Computed properties of CdMnSSe (Cm)

The starting structure is that of CdS (P6_3mc), with 1/2 of the Cd replaced by Mn and 1/2 of the S replaced by Se in one ordered arrangement.

How was it computed?
Quantum ESPRESSO relaxed the cell in PBEsol, with GBRV 1.5 ultrasoft PBEsol pseudopotentials, cutoffs of 45 Ry for the orbitals and 360 Ry for the density, and Gaussian smearing of 0.02 eV. That geometry also served for SCAN (VASP). A copy was also relaxed with the machine-learned potential SevenNet-0.

Computing times, on virtual CPUs of a shared server
Method | k-points | One run
PBEsol (Quantum ESPRESSO) | 7×7×7 | 4.2 min on 16 CPUs
SCAN (VASP) | 7×7×7 | not given
SevenNet-0 | n/a | under 1 s on 1 CPU
One run is the wall time to compute the 8-atom cell from scratch, at fixed geometry with those k-points, plus any analysis of its bands, orbitals and charges, which differs between methods.

The formation energy's elemental references include antiferromagnetic fcc Mn and the S8 molecule. The spins were started parallel, and another order may lie lower.

Where are the atoms?
The crystal is monoclinic (Cm). Its primitive cell in POSCAR format:
CdMnSSe
1.0
1.0839 -3.9771 0
-3.2484 -0.8853 -6.2922
6.7563 3.9775 -0.0009
S Mn Se Cd
2 2 2 2
Direct
0.1917 0.8575 0.3835
0.4338 0.7675 0.8676
0.7404 0.0607 0.4808
0.2559 0.6037 0.5117
0.9269 0.2586 0.8538
0.7 0.3684 0.4
0.0009 0.6716 0.0018
0.5044 0.1661 0.0089

What is known of its stability?
At 0 K, SevenNet-0 finds no imaginary vibration in a supercell of 16 atoms.

What does the calculation predict?
Property | Method and value
Band gap (eV) | PBEsol gives 0.23, SCAN gives 0.89
Formation energy (eV/atom) | PBEsol gives −0.450, SevenNet-0 gives −0.547
Spin moment per atom (μB) | PBEsol gives 1.25, SCAN gives 1.25
Volume per atom (Å³) | PBEsol gives 24.53, SevenNet-0 gives 26.01
Bulk modulus (GPa) | SevenNet-0 gives 48
Harmonic-mean electron mass (m_e) | SCAN gives 0.121

The PBEsol gap is so narrow that the bands may be crossed or inverted.